CdMnS2 (Pmm2)

This crystal was built from CdZnTe2 (Pmm2; itself made from CdTe by substitution) by replacing Zn by Mn, then replacing Te by S.

Method
Our DFT code relaxed the cell in HSE06, with our DFT code's soft PAW datasets, plane waves to 420 eV, Gaussian smearing of 0.02 eV, and energies, forces and stresses corrected to twice the k-points along each axis by r2SCAN's change. A copy was also relaxed with r2SCAN (our DFT code).

Computing times, on virtual CPUs of a shared AMD EPYC server
Method | k-points | One run
HSE06 (our DFT code) | 4×4×1 | 86 s on 2 CPUs
r2SCAN (our DFT code) | 7×7×2 | 2 min on 2 CPUs
r2SCAN+rVV10 (our DFT code) | 7×7×2 | 85 s on 2 CPUs
PBE0 (our DFT code) | 4×4×1 | 2.4 min on 2 CPUs
G0W0@HSE06 (VASP) | 2×2×1 | not given
evGW@r2SCAN (VASP) | 2×2×1 | not given
PBEsol+DMFT (w2dynamics) | 8×8×2 | not given
One run is the wall time to compute the 12-atom cell from scratch, at fixed geometry with those k-points, plus any analysis of its bands, orbitals and charges, which differs between methods. Semilocal runs correct the energies, forces and stresses of HSE06 (our DFT code) and PBE0 (our DFT code) for a coarse k-mesh, and a single run's time leaves them out. DMFT's k-points and times are for primitive cells, which can have fewer atoms, and one run covers its bands and all the iterations of its loop.

The formation energy's elemental references include antiferromagnetic fcc Mn and the S8 molecule. The HSE06 k-mesh is coarse, which can put its gap about 0.05 eV off. Bulk CdMnS2 was computed with parallel spins. At its relaxed geometry under PBEsol, the lower of two antiparallel starts ends about 230 meV per magnetic atom lower, so the moment, gap and stability given are not the ground state's.

Properties
Property | Method and value
Band gap (eV) | HSE06 gives 1.87, r2SCAN gives 1.02
Formation energy (eV/atom) | HSE06 gives −0.975, r2SCAN gives −0.957
Spin moment per atom (μB) | HSE06 gives 1.25, r2SCAN gives 1.25
Volume per atom (Å³) | HSE06 gives 24.07, r2SCAN gives 23.75

evGW@r2SCAN tends to overestimate gaps. The self-consistent evGW@r2SCAN in the program VASP gives a band gap of 1.81 eV. PBEsol in our DFT code disagrees on the band gap, giving 0.02 eV. Local-orbital LDA in the program SIESTA disagrees on the band gap, giving 0.18 eV. Dynamical mean-field theory (PBEsol+DMFT in w2dynamics; U = 6 eV and J = 0.76 eV on Mn d; a static U of 3 eV on S p) describes the paramagnet at 600 K. Such results depend on U and J, and a gap is typically 0.6 eV off. The paramagnet is an insulator, whose gap is set by a wide band with few states. It has a gap of about 1.8 eV and unscreened d moments of up to 4.8 μB.

Stability
At 0 K, HSE06 finds no imaginary vibration at the zone centre.

Structure
Orthorhombic, Pmm2 (No. 25), with a = 4.091 Å, b = 4.091 Å, c = 17.255 Å
Mn 1a (0, 0, 0.3359), 1a (0, 0, 0.6688), 1d (1/2, 1/2, 0.8285)
Cd 1a (0, 0, 0.9950), 1d (1/2, 1/2, 0.1696), 1d (1/2, 1/2, 0.5023)
S 1c (1/2, 0, 0.2573), 1b (0, 1/2, 0.4145), 1c (1/2, 0, 0.5900), 1b (0, 1/2, 0.7486), 1c (1/2, 0, 0.9072), 1b (0, 1/2, 0.0823)